Orthorhombic Ni2Cu3Ag from first principles

Ni2Cu3Ag was built from NiCu2 (Immm; itself made from Cu by substitution) by replacing 25% of the Cu by Ag in an ordered pattern.

GPAW relaxed the cell in PBEsol, with GPAW's PBE PAW data sets, plane waves to 600 eV, Gaussian smearing of 0.1 eV. That geometry also served for r2SCAN+rVV10 (VASP). A copy was also relaxed with the machine-learned potential MACE-MPA-0.

Computing times, on virtual CPUs of a shared server
Method | k-points | One run
PBEsol (GPAW) | 11×11×11 | 2.7 min on 8 CPUs
r2SCAN+rVV10 (VASP) | 11×11×11 | not given
MACE-MPA-0 | n/a | under 1 s on 1 CPU
One run is the wall time to compute the 6-atom cell from scratch, at fixed geometry with those k-points, plus any analysis of its bands, orbitals and charges, which differs between methods.

The density of states is a broadened average over interpolated bands, and can be 20% or more from the value at the Fermi level itself. The orbitals' densities at the program's own Fermi level add up to more than the PBEsol density of states. Two such values in three are over 10% too low, and some by half. The properties listed below are for a state with no moment on Ni.

The crystal is orthorhombic, Amm2 (No. 38), with a = 3.626 Å, b = 3.626 Å, c = 10.884 Å. Its sites are Ni 2b (1/2, 0, 0.9949), 2a (0, 0, 0.4947); Ag 2a (0, 0, 0.1666); Cu 2b (1/2, 0, 0.6617), 2b (1/2, 0, 0.3411), 2a (0, 0, 0.8409).

At 0 K, MACE-MPA-0 finds no imaginary vibration in a supercell of 48 atoms. In PBEsol it is unstable against its elements.

Method | Formation energy (eV/atom) | Volume per atom (Å³) | Bulk modulus (GPa) | Density of states within 0.4 eV of E_F (states/eV per atom)
PBEsol | 0.098 | 11.92 | n/a | 0.75
MACE-MPA-0 | 0.101 | 12.62 | 138 | n/a
r2SCAN+rVV10 | n/a | n/a | n/a | 0.69

It has no band gap in PBEsol, and the states at the Fermi level are mainly Ni d.